Relaxed structures: Ge2Si9C

One point defect at a time was put into Ge2Si9C: Si vacancy (site 5 of 5); Ge interstitial. The perfect cell has 36 atoms. Its lattice was held, and the atoms relaxed.

A neutral Si vacancy (site 5 of 5) in Ge2Si9C (Cm), 36-atom cell, relaxed in r2SCAN:
35
Lattice="-1.102 -5.6208 -6.1367 -1.102 5.6208 -6.1367 8.6355 0 -6.1048" pbc="T T T"
Ge 4.249 0 -16.591
C 4.158 0 -14.537
Si 3.302 -1.625 -13.91
Si 3.302 1.625 -13.91
Ge 6.066 0 -13.665
Si 6.479 -3.755 -11.495
Si 3.314 -1.794 -11.534
Si -0.034 0 -11.474
Si 3.314 1.794 -11.534
Si 6.479 3.755 -11.495
Si 5.555 -1.699 -10.883
Si 5.555 1.699 -10.883
Si 2.153 -3.699 -10.755
Si 2.153 3.699 -10.755
Si -1.107 -1.882 -10.722
Si -1.107 1.882 -10.722
Ge 2.142 0 -10.468
Si 5.433 -1.887 -8.523
Si 5.433 1.887 -8.523
Si 2.133 -3.664 -8.433
Si -1.131 -1.891 -8.374
C 2.072 0 -8.368
Si -1.131 1.891 -8.374
Si 2.133 3.664 -8.433
Ge 4.077 0 -7.758
Si 1.15 -1.59 -7.707
Si 7.675 -1.602 -7.695
Si 1.15 1.59 -7.707
Si 7.675 1.602 -7.695
Si 1.035 -1.794 -5.34
Si 4.283 0 -5.346
Si 1.035 1.794 -5.34
Ge -0.223 0 -4.271
C -0.06 0 -2.21
Ge 1.936 0 -1.615

A neutral Si vacancy (site 5 of 5) in Ge2Si9C (Cm), 36-atom cell, relaxed in PBEsol:
35
Lattice="-1.0996 -5.6125 -6.1261 -1.0996 5.6125 -6.1261 8.6158 0 -6.094" pbc="T T T"
Ge 4.249 0 -16.548
C 4.149 0 -14.504
Si 3.295 -1.621 -13.885
Si 3.295 1.621 -13.885
Ge 6.041 0 -13.613
Si 6.449 -3.725 -11.466
Si 3.336 -1.786 -11.509
Si -0.036 0 -11.464
Si 3.336 1.786 -11.509
Si 6.449 3.725 -11.466
Si 5.601 -1.605 -10.893
Si 5.601 1.605 -10.893
Si 2.158 -3.686 -10.736
Si -1.109 -1.883 -10.703
Si -1.109 1.883 -10.703
Si 2.158 3.686 -10.736
Ge 2.14 0 -10.446
Si 5.417 -1.887 -8.528
Si 5.417 1.887 -8.528
Si 2.123 -3.655 -8.412
Si -1.136 -1.889 -8.351
C 2.066 0 -8.357
Si -1.136 1.889 -8.351
Si 2.123 3.655 -8.412
Ge 4.061 0 -7.753
Si 1.145 -1.58 -7.694
Si 7.646 -1.598 -7.675
Si 1.145 1.58 -7.694
Si 7.646 1.598 -7.675
Si 1.03 -1.78 -5.327
Si 4.281 0 -5.336
Si 1.03 1.78 -5.327
Ge -0.283 0 -4.264
C -0.077 0 -2.207
Ge 1.91 0 -1.628

A neutral Ge interstitial in Ge2Si9C (Cm), 36-atom cell, relaxed in r2SCAN:
37
Lattice="-1.102 -5.6208 -6.1367 -1.102 5.6208 -6.1367 8.6355 0 -6.1048" pbc="T T T"
Ge 4.179 0 -16.308
C 4.313 0 -14.296
Si 3.355 -1.598 -13.786
Ge 6.286 0 -13.769
Si 3.355 1.598 -13.786
Si -0.112 0 -11.579
Si 6.401 -3.779 -11.456
Si 3.214 -1.803 -11.471
Si 3.214 1.803 -11.471
Si 6.401 3.779 -11.456
Si 6.505 0 -11.385
Si 2.139 -3.699 -10.766
Si 2.139 3.699 -10.766
Si 5.368 -1.864 -10.68
Si 5.368 1.864 -10.68
Ge 2.015 0 -10.534
Si 2.224 -3.683 -8.452
Si -1.08 -1.929 -8.49
C 1.903 0 -8.518
Si -1.08 1.929 -8.49
Si 2.224 3.683 -8.452
Si 5.386 -1.95 -8.361
Si 5.386 1.95 -8.361
Si 1.152 -1.625 -7.802
Si 7.77 -1.579 -7.771
Si 1.152 1.625 -7.802
Si 7.77 1.579 -7.771
Ge 3.77 0 -7.73
Ge 6.253 0 -6.745
Si 1.089 -1.837 -5.453
Si 1.089 1.837 -5.453
Si 4.27 0 -5.306
Si -0.034 -3.721 -4.68
Si -0.034 3.721 -4.68
Ge 0.068 0 -4.382
C 0.089 0 -2.344
Ge 2.023 0 -1.689

A neutral Ge interstitial in Ge2Si9C (Cm), 36-atom cell, relaxed in PBEsol:
37
Lattice="-1.0996 -5.6125 -6.1261 -1.0996 5.6125 -6.1261 8.6158 0 -6.094" pbc="T T T"
Ge 4.175 0 -16.271
C 4.309 0 -14.269
Si 3.352 -1.59 -13.765
Si 3.352 1.59 -13.765
Ge 6.272 0 -13.745
Si -0.11 0 -11.568
Si 3.207 -1.793 -11.455
Si 3.207 1.793 -11.455
Si 6.38 -3.776 -11.448
Si 6.496 0 -11.363
Si 6.38 3.776 -11.448
Si 2.128 -3.682 -10.747
Si 5.356 -1.861 -10.66
Si 5.356 1.861 -10.66
Si 2.128 3.682 -10.747
Ge 2.006 0 -10.509
Si -1.075 -1.917 -8.483
C 1.894 0 -8.503
Si -1.075 1.917 -8.483
Si 2.224 -3.668 -8.433
Si 2.224 3.668 -8.433
Si 5.384 -1.949 -8.34
Si 5.384 1.949 -8.34
Si 1.151 -1.616 -7.787
Si 7.768 -1.593 -7.762
Si 1.151 1.616 -7.787
Si 7.768 1.593 -7.762
Ge 3.756 0 -7.723
Ge 6.221 0 -6.719
Si 1.08 -1.83 -5.446
Si 1.08 1.83 -5.446
Si 4.247 0 -5.28
Si -0.038 -3.717 -4.682
Si -0.038 3.717 -4.682
Ge 0.067 0 -4.354
C 0.077 0 -2.323
Ge 2.016 0 -1.695
